Relaxed structures: MnAl5

One point defect at a time was put into MnAl5: Al vacancy (next to 10 Al and 2 Mn); Mn vacancy; O interstitial. The perfect cell has 36 atoms. Its lattice was held, and the atoms relaxed.

A neutral Al vacancy (next to 10 Al and 2 Mn) in MnAl5 (P-62m), 36-atom cell, spin-polarized, relaxed in r2SCAN (doubtful):
{"group": "Amm2", "cell": {"a": 8.957, "b": 8.074, "c": 13.984}, "sites": [["Al", "2a", 0, 0, 0.2207], ["Al", "2a", 0, 0, 0.5581], ["Al", "2b", 0.5, 0, 0.2272], ["Al", "2b", 0.5, 0, 0.5622], ["Al", "2b", 0.5, 0, 0.8952], ["Al", "4d", 0, 0.1541, 0.04], ["Al", "4d", 0, 0.1583, 0.383], ["Al", "4d", 0, 0.1604, 0.7182], ["Al", "4e", 0.5, 0.1598, 0.7224], ["Al", "4e", 0.5, 0.1611, 0.3883], ["Al", "4e", 0.5, 0.1611, 0.0553], ["Al", "8f", 0.2433, 0.1634, 0.8357], ["Al", "8f", 0.2483, 0.1682, 0.1666], ["Al", "8f", 0.2492, 0.1669, 0.5014], ["Mn", "4c", 0.2482, 0, 0.6689], ["Mn", "4c", 0.2519, 0, 0.3334], ["Mn", "4c", 0.2538, 0, 0.0039]]}

A neutral Al vacancy (next to 10 Al and 2 Mn) in MnAl5 (P-62m), 36-atom cell, spin-polarized, relaxed in PBEsol (doubtful):
{"group": "Amm2", "cell": {"a": 8.997, "b": 8.077, "c": 13.99}, "sites": [["Al", "2a", 0, 0, 0.1038], ["Al", "2a", 0, 0, 0.4359], ["Al", "2a", 0, 0, 0.7707], ["Al", "2b", 0.5, 0, 0.4405], ["Al", "2b", 0.5, 0, 0.7797], ["Al", "4d", 0, 0.1584, 0.2771], ["Al", "4d", 0, 0.1589, 0.9448], ["Al", "4d", 0, 0.1589, 0.6126], ["Al", "4e", 0.5, 0.1515, 0.9648], ["Al", "4e", 0.5, 0.1557, 0.6186], ["Al", "4e", 0.5, 0.1585, 0.2813], ["Al", "8f", 0.25, 0.1666, 0.4992], ["Al", "8f", 0.2514, 0.1679, 0.8326], ["Al", "8f", 0.2584, 0.1633, 0.1634], ["Mn", "4c", 0.2425, 0, 0.9952], ["Mn", "4c", 0.2477, 0, 0.6661], ["Mn", "4c", 0.2537, 0, 0.3312]]}

A neutral Mn vacancy in MnAl5 (P-62m), 36-atom cell, spin-polarized, relaxed in r2SCAN (doubtful):
{"group": "P-6m2", "cell": {"a": 8.074, "c": 8.957}, "sites": [["Al", "6l", 0.3388, 0.0021, 0], ["Al", "6m", 0.0009, 0.3356, 0.5], ["Al", "6n", 0.2159, 0.1079, 0.2518], ["Al", "6n", 0.2258, 0.4516, 0.2467], ["Al", "6n", 0.5602, 0.1203, 0.2516], ["Mn", "1b", 0, 0, 0.5], ["Mn", "1c", "1/3", "2/3", 0], ["Mn", "1d", "1/3", "2/3", 0.5], ["Mn", "1e", "2/3", "1/3", 0], ["Mn", "1f", "2/3", "1/3", 0.5]]}

A neutral Mn vacancy in MnAl5 (P-62m), 36-atom cell, spin-polarized, relaxed in PBEsol (doubtful):
{"group": "P-6m2", "cell": {"a": 8.077, "c": 8.997}, "sites": [["Al", "6l", 0.3398, 0.0037, 0], ["Al", "6m", 0.0016, 0.3347, 0.5], ["Al", "6n", 0.2135, 0.1067, 0.2558], ["Al", "6n", 0.2269, 0.4538, 0.247], ["Al", "6n", 0.5612, 0.1223, 0.253], ["Mn", "1b", 0, 0, 0.5], ["Mn", "1c", "1/3", "2/3", 0], ["Mn", "1d", "1/3", "2/3", 0.5], ["Mn", "1e", "2/3", "1/3", 0], ["Mn", "1f", "2/3", "1/3", 0.5]]}

A neutral Mn vacancy in MnAl5 (P-62m), 36-atom cell, spin-polarized, relaxed in r2SCAN+rVV10 (doubtful):
{"group": "P-6m2", "cell": {"a": 8.064, "c": 8.944}, "sites": [["Al", "6l", 0.3387, 0.002, 0], ["Al", "6m", 0.0009, 0.3356, 0.5], ["Al", "6n", 0.2158, 0.1079, 0.2517], ["Al", "6n", 0.2259, 0.4517, 0.2467], ["Al", "6n", 0.5602, 0.1204, 0.2517], ["Mn", "1b", 0, 0, 0.5], ["Mn", "1c", "1/3", "2/3", 0], ["Mn", "1d", "1/3", "2/3", 0.5], ["Mn", "1e", "2/3", "1/3", 0], ["Mn", "1f", "2/3", "1/3", 0.5]]}

A neutral O interstitial in MnAl5 (P-62m), 36-atom cell, spin-polarized, relaxed in r2SCAN (doubtful):
37
Lattice="6.9921 4.0369 0 6.9921 -4.0369 0 0 0 -8.9574" pbc="T T T"
Al 4.636 -2.664 -8.952
Al 2.354 -1.346 -8.952
Al 6.945 -1.308 -8.935
Mn 4.667 0.024 -8.949
Mn 9.326 0.021 -8.921
Al 2.374 1.331 -8.935
Al 8.552 -1.32 -6.839
Al 6.224 -2.769 -6.737
Al 3.915 -1.277 -6.698
Al 1.469 -0.023 -6.737
Al 6.143 0.02 -6.717
Al 10.824 0.011 -6.74
Al 3.924 1.301 -6.717
Al 8.569 1.313 -6.74
Al 6.234 2.738 -6.731
O 8.515 -1.383 -4.999
Al 11.679 -1.323 -4.48
Mn 4.663 0.018 -4.47
Al 11.651 1.336 -4.471
Al 6.986 1.387 -4.48
Al 9.302 2.692 -4.471
Mn 6.955 3.989 -4.474
Al 6.802 -1.394 -4.439
Mn 9.439 0.216 -4.393
Al 2.371 1.165 -4.439
Al 6.243 -2.745 -2.226
Al 3.922 -1.266 -2.245
Al 1.48 0.005 -2.226
Al 6.157 0.027 -2.245
Al 10.821 0.013 -2.195
Al 3.923 1.316 -2.245
Al 8.571 1.312 -2.195
Al 6.243 2.755 -2.244
Al 8.58 -1.272 -2.077
Mn 7.009 -3.992 -0.03
Al 11.647 -1.327 -0.01
Al 6.998 1.357 -0.01

A neutral O interstitial in MnAl5 (P-62m), 36-atom cell, spin-polarized, relaxed in PBEsol (doubtful):
37
Lattice="6.9948 4.0385 0 6.9948 -4.0385 0 0 0 -8.9974" pbc="T T T"
Al 6.946 -1.322 -8.996
Mn 4.668 0.023 -8.984
Mn 9.326 0.014 -8.964
Al 2.363 1.324 -8.996
Al 8.562 -1.309 -6.89
Al 6.232 -2.779 -6.766
Al 1.459 -0.024 -6.766
Al 10.806 0.011 -6.755
Al 8.583 1.295 -6.755
Al 6.247 2.759 -6.76
Al 3.929 -1.257 -6.744
Al 6.14 0.023 -6.749
Al 3.932 1.298 -6.749
O 8.53 -1.364 -5.034
Al 6.797 -1.417 -4.465
Al 11.674 -1.329 -4.494
Mn 4.668 0.024 -4.471
Al 2.356 1.147 -4.465
Al 11.626 1.335 -4.491
Al 6.988 1.376 -4.494
Al 9.32 2.666 -4.491
Mn 6.955 3.984 -4.48
Mn 9.445 0.221 -4.389
Al 6.253 -2.762 -2.223
Al 3.934 -1.248 -2.242
Al 1.464 0.003 -2.223
Al 6.148 0.031 -2.249
Al 10.808 0.024 -2.227
Al 3.934 1.309 -2.249
Al 8.593 1.303 -2.227
Al 6.255 2.773 -2.236
Al 8.599 -1.245 -2.123
Mn 7.019 -3.982 -0.001
Al 4.644 -2.673 -0.001
Al 2.345 -1.346 -0.001
Al 11.667 -1.323 -0.009
Al 6.997 1.373 -0.009

A neutral O interstitial in MnAl5 (P-62m), 36-atom cell, spin-polarized, relaxed in r2SCAN+rVV10 (doubtful):
37
Lattice="6.9834 4.0318 0 6.9834 -4.0318 0 0 0 -8.9442" pbc="T T T"
Al 4.631 -2.662 -8.939
Al 2.349 -1.345 -8.939
Al 6.937 -1.308 -8.924
Mn 4.66 0.024 -8.936
Mn 9.314 0.02 -8.907
Al 2.369 1.329 -8.924
Al 8.541 -1.318 -6.83
Al 6.217 -2.764 -6.727
Al 3.91 -1.275 -6.69
Al 1.468 -0.022 -6.727
Al 6.136 0.02 -6.707
Al 10.809 0.011 -6.727
Al 3.92 1.3 -6.707
Al 8.558 1.311 -6.727
Al 6.227 2.736 -6.722
O 8.506 -1.379 -4.991
Al 11.663 -1.322 -4.474
Mn 4.658 0.019 -4.463
Al 11.636 1.334 -4.464
Al 6.977 1.383 -4.474
Al 9.291 2.688 -4.464
Mn 6.947 3.983 -4.467
Al 6.794 -1.393 -4.433
Mn 9.427 0.217 -4.385
Al 2.367 1.163 -4.433
Al 6.236 -2.742 -2.222
Al 3.917 -1.264 -2.24
Al 1.478 0.005 -2.222
Al 6.149 0.027 -2.242
Al 10.808 0.013 -2.192
Al 3.919 1.315 -2.242
Al 8.561 1.31 -2.192
Al 6.236 2.752 -2.239
Al 8.57 -1.269 -2.078
Mn 7 -3.987 -0.029
Al 11.633 -1.325 -0.009
Al 6.99 1.355 -0.009
